Crystal record: Cu2SO3 (P21/c)

Cu2SO3 was modelled from Ag2SO3 (P21/c) by replacing Ag by Cu.

r2SCAN: meta-GGA DFT (VASP), gave the structure
HSE06: hybrid DFT (VASP), at the r2SCAN geometry
PBEsol: plane-wave DFT (Quantum ESPRESSO), relaxed for itself
SevenNet-0: machine-learned potential, relaxed for itself

Computing times, on virtual CPUs of a shared Intel Xeon server
Method | k-points | One run
r2SCAN (VASP) | 6×3×3 | not given
PBEsol (Quantum ESPRESSO) | 6×3×3 | 5 min on 16 CPUs
HSE06 (VASP) | 3×2×2 | not given
SevenNet-0 | n/a | under 1 s on 1 CPU
One run is the wall time to compute the 24-atom cell from scratch, at fixed geometry with those k-points, plus any analysis of its bands, orbitals and charges, which differs between methods.

The formation energy's elemental references include the S8 molecule.

Property | r2SCAN | HSE06 | PBEsol | SevenNet-0
Band gap (eV) | 1.98 | 3.39 | 1.64 | n/a
Formation energy (eV/atom) | −0.830 | n/a | −0.745 | −0.735
Volume per atom (Å³) | 11.41 | n/a | 11.18 | 11.94
Harmonic-mean electron mass (m_e) | 1.892 | n/a | n/a | n/a

In r2SCAN the gap is nearly direct; the valence edge is mainly Cu d; the conduction edge is mainly Cu d, O p and Cu s.

At 0 K, SevenNet-0 finds it unstable against strain.

Monoclinic, P21/c (No. 14), with a = 4.241 Å, b = 7.281 Å, c = 9.475 Å, β = 110.6°
O 4e (0.134, 0.385, 0.124), 4e (0.328, 0.310, 0.465), 4e (0.661, 0.221, 0.231)
S 4e (0.301, 0.198, 0.122)
Cu 4e (0.078, 0.968, 0.198), 4e (0.381, 0.604, 0.069)